Relaxed structures: TiN

In TiN, one Ti atom in 27 was replaced by Na or Sb. All runs used one cell of 54 atoms, in which the atoms and the lattice relaxed.

Na substituting for Ti in TiN (Fm-3m), 1 in 27, relaxed in r2SCAN (VASP):
{"group": "Fm-3m", "cell": {"a": 12.734}, "sites": [["N", "4b", 0, 0, 0.5], ["N", "24e", 0, 0, 0.1736], ["N", "32f", 0.1667, 0.1667, 0.1667], ["N", "48i", 0, 0.1669, 0.3331], ["Na", "4a", 0, 0, 0], ["Ti", "24e", 0, 0, 0.3368], ["Ti", "32f", 0.1671, 0.1671, 0.3329], ["Ti", "48h", 0, 0.1653, 0.1653]]}

Na substituting for Ti in TiN (Fm-3m), 1 in 27, relaxed in PBEsol (Quantum ESPRESSO):
{"group": "Fm-3m", "cell": {"a": 12.633}, "sites": [["N", "4b", 0, 0, 0.5], ["N", "24e", 0, 0, 0.1736], ["N", "32f", 0.1667, 0.1667, 0.1667], ["N", "48i", 0, 0.1669, 0.3331], ["Na", "4a", 0, 0, 0], ["Ti", "24e", 0, 0, 0.3366], ["Ti", "32f", 0.1671, 0.1671, 0.3329], ["Ti", "48h", 0, 0.1656, 0.1656]]}

Sb substituting for Ti in TiN (Fm-3m), 1 in 27, relaxed in r2SCAN (VASP):
{"group": "Fm-3m", "cell": {"a": 12.782}, "sites": [["N", "4b", 0, 0, 0.5], ["N", "24e", 0, 0, 0.1665], ["N", "32f", 0.1659, 0.1659, 0.1659], ["N", "48i", 0, 0.1651, 0.3349], ["Sb", "4a", 0, 0, 0], ["Ti", "24e", 0, 0, 0.3348], ["Ti", "32f", 0.1678, 0.1678, 0.3322], ["Ti", "48h", 0, 0.172, 0.172]]}

Sb substituting for Ti in TiN (Fm-3m), 1 in 27, relaxed in PBEsol (Quantum ESPRESSO):
{"group": "Fm-3m", "cell": {"a": 12.682}, "sites": [["N", "4b", 0, 0, 0.5], ["N", "24e", 0, 0, 0.1678], ["N", "32f", 0.1661, 0.1661, 0.1661], ["N", "48i", 0, 0.1651, 0.3349], ["Sb", "4a", 0, 0, 0], ["Ti", "24e", 0, 0, 0.335], ["Ti", "32f", 0.1676, 0.1676, 0.3324], ["Ti", "48h", 0, 0.1718, 0.1718]]}
